Crystal record: ScNiAl (P-62m)

The starting structure is a calculated one from the Open Quantum Materials Database.

We optimised the atoms and lattice with plane-wave r2SCAN, keeping the symmetry. We then ran the hybrid HSE06 on the result. For comparison we relaxed it with PBEsol.

Computing times, on virtual CPUs of a shared AMD EPYC server
Method | k-points | One run
r2SCAN | 6×6×10 | 58 s on 1 CPU
PBEsol | 6×6×10 | 38 s on 1 CPU
r2SCAN+rVV10 | 6×6×10 | 53 s on 1 CPU
HSE06 | 6×6×10 | 69 s on 8 CPUs
HSE12s | 6×6×10 | 68 s on 8 CPUs
PBEsol+DMFT (w2dynamics) | 12×8×8 | not given
One run is the wall time to compute the 9-atom cell from scratch, at fixed geometry with those k-points, plus any analysis of its bands, orbitals and charges, which differs between methods. DMFT's k-points and times are for primitive cells, which can have fewer atoms, and one run covers its bands and all the iterations of its loop.

The properties listed below are for a state with no moment on Ni. The resistivity is only the part that phonons cause in a perfect, ordered crystal, by the Boltzmann equation with harmonic phonons and no thermal expansion. In tests, half of 74 compounds measured 1.1 to 2 times r2SCAN's value, or 1.2 to 2.1 times PBEsol's, in part from their defects. A quarter measured more, carbides often several times as much, and a few about a third less than was computed. The mean over directions is the inverse of the mean conductivity, and is near a polycrystal's value. HSE06 tends to make a metal's bands too wide and its moments too large, so a GGA is often nearer to measurement. The density of states is a broadened average over interpolated bands, and can be 20% or more from the value at the Fermi level itself.

The crystal is hexagonal (P-62m). Its primitive cell in extended XYZ format, in Å:
9
Lattice="6.7663 0 0 -3.3831 5.8598 0 0 0 3.5734" pbc="T T T"
Al 5.1 0 1.787
Al 0.833 1.443 1.787
Al -2.55 4.417 1.787
Sc 2.795 0 0
Sc 1.985 3.439 0
Sc -1.398 2.421 0
Ni 0 0 0
Ni 0 3.907 1.787
Ni 3.383 1.953 1.787

Property | r2SCAN | HSE06 | PBEsol
Formation energy (eV/atom) | −0.651 | n/a | −0.645
Volume per atom (Å³) | 15.74 | n/a | 15.48
Resistivity from phonons at 300 K (mean over directions), in μΩ cm | 35.9 | n/a | 34.7
Bulk modulus (GPa) | n/a | n/a | 116
Density of states at E_F (states/eV per atom) | 0.76 | 0.60 | 0.80
Highest phonon at Γ (cm⁻¹) | n/a | n/a | 332

It has no band gap in r2SCAN, and the states at the Fermi level are mainly Sc d and Ni d. It has none in HSE06 or HSE12s either. Dynamical mean-field theory (PBEsol+DMFT in w2dynamics; U = 8.5 eV and J = 0.93 eV on Ni d) describes the paramagnet at 600 K. Such results depend on U and J. The paramagnet is a Fermi liquid. It has a mass enhancement of 1.1 and no large unscreened d moment.

At 0 K, r2SCAN finds no imaginary vibration in a supercell of 144 atoms.